Computed properties of Sb3Al4P4As3 (R3m)

Sb3Al4P4As3 was modelled from In3Al4P4As3 (R3m; itself made from AlP by substitution) by replacing In by Sb.

PBE: plane-wave DFT (VASP), gave the structure
MACE-MPA-0: machine-learned potential, relaxed for itself

Computing times, on virtual CPUs of a shared server
Method | k-points | One run
PBE (VASP) | 8×8×8 | 2.9 min on 4 CPUs
r2SCAN+D3(BJ) (VASP) | 8×8×8 | 12 min on 16 CPUs
MACE-MPA-0 | n/a | under 1 s on 1 CPU
One run is the wall time to compute the 14-atom cell from scratch, at fixed geometry with those k-points, plus any analysis of its bands, orbitals and charges, which differs between methods.

An atom moved by 1.1 Å as the cell relaxed, so its bonds may not be those that it was built with. The cell's proportions changed by 36% as it relaxed. The density of states is a broadened average over interpolated bands, and can be 20% or more from the value at the Fermi level itself. The formation energy's elemental references include orthorhombic P.

Property | Method and value
Formation energy (eV/atom) | PBE gives −0.171, MACE-MPA-0 gives −0.178
Volume per atom (Å³) | PBE gives 24.50, MACE-MPA-0 gives 25.88
Bulk modulus (GPa) | MACE-MPA-0 gives 43
Density of states within 0.4 eV of E_F (states/eV per atom) | PBE gives 0.14

It has no band gap in PBE, and the states at the Fermi level are mainly P p, As p and Sb p.

At 0 K, MACE-MPA-0 finds no imaginary vibration in a supercell of 56 atoms.

{"space_group": "R3m (No. 160, hexagonal axes)", "abc_angstrom": [3.932, 3.932, 76.86], "angles": [90, 90, 120], "sites": [["Al", "3a", 0, 0, 0.127], ["Al", "3a", 0, 0, 0.363], ["Al", "3a", 0, 0, 0.5983], ["Al", "3a", 0, 0, 0.8376], ["P", "3a", 0, 0, 0.4508], ["P", "3a", 0, 0, 0.6878], ["P", "3a", 0, 0, 0.923], ["P", "3a", 0, 0, 0.8693], ["As", "3a", 0, 0, 0.3966], ["As", "3a", 0, 0, 0.632], ["As", "3a", 0, 0, 0.1602], ["Sb", "3a", 0, 0, 0.0828], ["Sb", "3a", 0, 0, 0.318], ["Sb", "3a", 0, 0, 0.5536]]}